Relaxed structures: CaIn2Ge2

In CaIn2Ge2, a fraction x of the Ge atoms was replaced by Si. Every composition used one cell of 10 atoms with 4 of these sites, and the atoms and the lattice relaxed.

CaIn2Ge2 (C2/m), relaxed in PBEsol (our DFT code):
{"group": "C2/m", "cell": {"a": 7.653, "b": 4.442, "c": 7.179, "beta": 90.04}, "sites": [["Ca", "2a", 0, 0, 0], ["Ge", "4i", 0.1665, 0.5, 0.2333], ["In", "4i", 0.1675, 0.5, 0.6414]]}

CaIn2Ge2 (C2/m), relaxed in BEEF-vdW (VASP):
{"group": "C2/m", "cell": {"a": 7.837, "b": 4.548, "c": 7.418, "beta": 90.0}, "sites": [["Ca", "2a", 0, 0, 0], ["Ge", "4i", 0.1664, 0.5, 0.7655], ["In", "4i", 0.1675, 0.5, 0.3604]]}

CaIn2Ge2 (C2/m), relaxed in r2SCAN (our DFT code):
{"group": "C2/m", "cell": {"a": 7.683, "b": 4.445, "c": 7.343, "beta": 90.03}, "sites": [["Ca", "2a", 0, 0, 0], ["Ge", "4i", 0.1665, 0.5, 0.761], ["In", "4i", 0.1671, 0.5, 0.36]]}

CaIn2Ge2 (C2/m), relaxed in HSE06 (our DFT code):
{"group": "C2/m", "cell": {"a": 7.694, "b": 4.449, "c": 7.368, "beta": 90.02}, "sites": [["Ca", "2a", 0, 0, 0], ["Ge", "4i", 0.1665, 0.5, 0.7603], ["In", "4i", 0.167, 0.5, 0.3599]]}

Ca2In4SiGe3 (Cm), relaxed in r2SCAN (our DFT code):
{"group": "Cm", "cell": {"a": 16.537, "b": 4.434, "c": 7.662, "beta": 117.57}, "sites": [["Ca", "2a", 0.0005, 0.5, 0.5025], ["Ca", "2a", 0.4999, 0.5, 0.9979], ["Ge", "2a", 0.119, 0.5, 0.2851], ["Ge", "2a", 0.1202, 0, 0.787], ["Ge", "2a", 0.3813, 0.5, 0.215], ["In", "2a", 0.1797, 0, 0.5119], ["In", "2a", 0.1808, 0.5, 0.0143], ["In", "2a", 0.3213, 0.5, 0.4899], ["In", "2a", 0.3214, 0, 0.9871], ["Si", "2a", 0.376, 0, 0.7093]]}

CaIn2SiGe (C2/m), relaxed in BEEF-vdW (VASP):
{"group": "C2/m", "cell": {"a": 16.673, "b": 4.499, "c": 7.759, "beta": 117.71}, "sites": [["Ca", "2a", 0, 0, 0], ["Ca", "2d", 0, 0.5, 0.5], ["Ge", "4i", 0.1172, 0, 0.7834], ["In", "4i", 0.1787, 0, 0.5081], ["In", "4i", 0.1795, 0.5, 0.0151], ["Si", "4i", 0.1215, 0.5, 0.2881]]}

CaIn2SiGe (C2/m), relaxed in r2SCAN (our DFT code):
{"group": "C2/m", "cell": {"a": 16.504, "b": 4.423, "c": 7.64, "beta": 117.54}, "sites": [["Ca", "2a", 0, 0, 0], ["Ca", "2d", 0, 0.5, 0.5], ["Ge", "4i", 0.1193, 0, 0.7858], ["In", "4i", 0.1785, 0, 0.5091], ["In", "4i", 0.1794, 0.5, 0.0141], ["Si", "4i", 0.1235, 0.5, 0.2898]]}

CaIn2SiGe (C2/m), relaxed in HSE06 (our DFT code):
{"group": "C2/m", "cell": {"a": 16.551, "b": 4.422, "c": 7.647, "beta": 117.49}, "sites": [["Ca", "2a", 0, 0, 0], ["Ca", "2d", 0, 0.5, 0.5], ["Ge", "4i", 0.1197, 0, 0.7862], ["In", "4i", 0.1787, 0, 0.5093], ["In", "4i", 0.1794, 0.5, 0.0145], ["Si", "4i", 0.1234, 0.5, 0.2898]]}

Ca2In4Si3Ge (Cm), relaxed in r2SCAN (our DFT code):
{"group": "Cm", "cell": {"a": 16.477, "b": 4.411, "c": 7.619, "beta": 117.52}, "sites": [["Ca", "2a", 0, 0.5, 0.4981], ["Ca", "2a", 0.0005, 0, 0.0024], ["Ge", "2a", 0.1188, 0, 0.7851], ["In", "2a", 0.1792, 0.5, 0.0135], ["In", "2a", 0.1793, 0, 0.5106], ["In", "2a", 0.322, 0, 0.9887], ["In", "2a", 0.3229, 0.5, 0.4906], ["Si", "2a", 0.1239, 0.5, 0.2906], ["Si", "2a", 0.3763, 0.5, 0.2095], ["Si", "2a", 0.3772, 0, 0.7109]]}

CaIn2Si2 (C2/m), relaxed in PBEsol (our DFT code):
{"group": "C2/m", "cell": {"a": 7.566, "b": 4.387, "c": 7.124, "beta": 90.01}, "sites": [["Ca", "2a", 0, 0, 0], ["In", "4i", 0.1673, 0.5, 0.6459], ["Si", "4i", 0.1665, 0.5, 0.2409]]}

CaIn2Si2 (C2/m), relaxed in r2SCAN (our DFT code):
{"group": "C2/m", "cell": {"a": 7.598, "b": 4.401, "c": 7.295, "beta": 90.05}, "sites": [["Ca", "2a", 0, 0, 0], ["In", "4i", 0.1674, 0.5, 0.3558], ["Si", "4i", 0.1664, 0.5, 0.7535]]}

CaIn2Si2 (C2/m), relaxed in HSE06 (our DFT code):
{"group": "C2/m", "cell": {"a": 7.597, "b": 4.395, "c": 7.313, "beta": 90.04}, "sites": [["Ca", "2a", 0, 0, 0], ["In", "4i", 0.1672, 0.5, 0.3561], ["Si", "4i", 0.1664, 0.5, 0.7534]]}
